Y2ZrIn2 (Immm)

Y2ZrIn2 was derived from Y2ScIn2 (Immm) by replacing Sc by Zr.

Method
Our DFT code relaxed the cell in r2SCAN, with our DFT code's soft PAW datasets, plane waves to 500 eV, Gaussian smearing of 0.1 eV. A copy was also relaxed with PBEsol (our DFT code).

Computing times, on virtual CPUs of a shared AMD EPYC server
Method | k-points | One run
r2SCAN (our DFT code) | 9×9×9 | 63 s on 1 CPU
PBEsol (our DFT code) | 9×9×9 | 37 s on 1 CPU
LAK (VASP) | 9×9×9 | not given
TM (VASP) | 9×9×9 | not given
HSE06 (our DFT code) | 7×7×7 | 34 s on 6 CPUs
HSEsol (our DFT code) | 7×7×7 | 47 s on 6 CPUs
One run is the wall time to compute the 5-atom cell from scratch, at fixed geometry with those k-points, plus any analysis of its bands, orbitals and charges, which differs between methods.

The plasma energy is the unscreened one, from the bands' slopes on the Fermi surface, which was sampled on a fine grid of its own, and not on the k-mesh. It is not the plasmon's energy, which is shifted by transitions between bands. Among metals that have been measured, Drude fits to optical data mostly come within 10% of such values for simple and noble metals. They are up to about 40% lower for transition metals and their compounds, and lower still for strongly correlated ones. The mean over directions is a root mean square. The resistivity is only the part that phonons cause in a perfect, ordered crystal, by the Boltzmann equation with harmonic phonons and no thermal expansion. In tests, half of 74 compounds measured 1.1 to 2 times r2SCAN's value, or 1.2 to 2.1 times PBEsol's, in part from their defects. A quarter measured more, carbides often several times as much, and a few about a third less than was computed. With a mean free path under about 3 nm a real metal's resistivity begins to saturate. That is left out, and may be why PBEsol puts titanium's and vanadium's about 25% high. Vanadium's is 60% high in r2SCAN, which makes its coupling too strong. The mean over directions is the inverse of the mean conductivity, and is near a polycrystal's value.

Structure
data_Y2ZrIn2
_symmetry_space_group_name_H-M 'Immm'
_symmetry_Int_Tables_number 71
_cell_length_a 4.466
_cell_length_b 6.643
_cell_length_c 9.217
_cell_angle_alpha 90
_cell_angle_beta 90
_cell_angle_gamma 90
loop_
_atom_site_label
_atom_site_fract_x
_atom_site_fract_y
_atom_site_fract_z
Zr1 0.5 0 0
Y1 0 0 0.2983
In1 0 0.282 0

Stability
At 0 K, r2SCAN finds no imaginary vibration in a supercell of 320 atoms, though the machine-learned potential SevenNet-l3i5 finds a vibration that is very soft or unstable.

Properties
Formation energy (eV/atom): r2SCAN gives −0.407, PBEsol gives −0.331
Volume per atom (Å³): r2SCAN gives 27.35, PBEsol gives 26.25
Resistivity from phonons at 300 K (mean over directions), in μΩ cm: r2SCAN gives 75.9, PBEsol gives 65.1
Drude plasma energy (mean over directions), in eV: r2SCAN gives 2.88, PBEsol gives 2.94

It has no band gap in r2SCAN, and the states at the Fermi level are mainly Y d and Zr d. It has none in HSE06 or HSEsol either.